Monoclinic HfMoCN from first principles

The starting structure is that of TaN (P-62m), with half of the N replaced by C and Ta replaced by equal parts of Hf and Mo in one ordered arrangement.

The geometry is from PBEsol (VASP, 520 eV cutoff) under symmetry constraints. Values from the machine-learned potential PET-OMat-S follow a separate relaxation.

Computing times, on virtual CPUs of a shared server
Method | k-points | One run
PBEsol (VASP) | 7×6×7 | 3.3 min on 6 CPUs
LAK (VASP) | 7×6×7 | 8.1 min on 8 CPUs
PET-OMat-S | n/a | under 1 s on 1 CPU
One run is the wall time to compute the 12-atom cell from scratch, at fixed geometry with those k-points, plus any analysis of its bands, orbitals and charges, which differs between methods.

The density of states is a broadened average over interpolated bands, and can be 20% or more from the value at the Fermi level itself. The formation energy's elemental references include diamond-cubic C. The k-mesh alone can make changes of about 3% in the density of states, so its trend here is hardly resolved.

The crystal is monoclinic (Pm). Its primitive cell in extended XYZ format, in Å:
12
Lattice="0 2.6219 4.5774 -5.8113 0 0 0 -5.2611 0" pbc="T T T"
C 0 -4.204 1.656
C 0 -1.707 2.813
C -2.906 -2.148 0.093
N 0 -2.025 0.052
N -2.906 -4.155 1.835
N -2.906 -1.614 2.712
Mo 0 2.576 4.567
Mo -4.379 -2.63 1.526
Mo -1.432 -2.63 1.526
Hf -4.355 0.006 3.055
Hf -2.906 -2.572 4.575
Hf -1.457 0.006 3.055

Formation energy (eV/atom): PBEsol gives −0.689, PET-OMat-S gives −0.627
Volume per atom (Å³): PBEsol gives 11.66, PET-OMat-S gives 11.92
Bulk modulus (GPa): PET-OMat-S gives 255
Density of states within 0.4 eV of E_F (states/eV per atom): PBEsol gives 0.35

It has no band gap in PBEsol, and the states at the Fermi level are mainly Mo d and Hf d.

At 0 K, PET-OMat-S finds no imaginary vibration in a supercell of 48 atoms.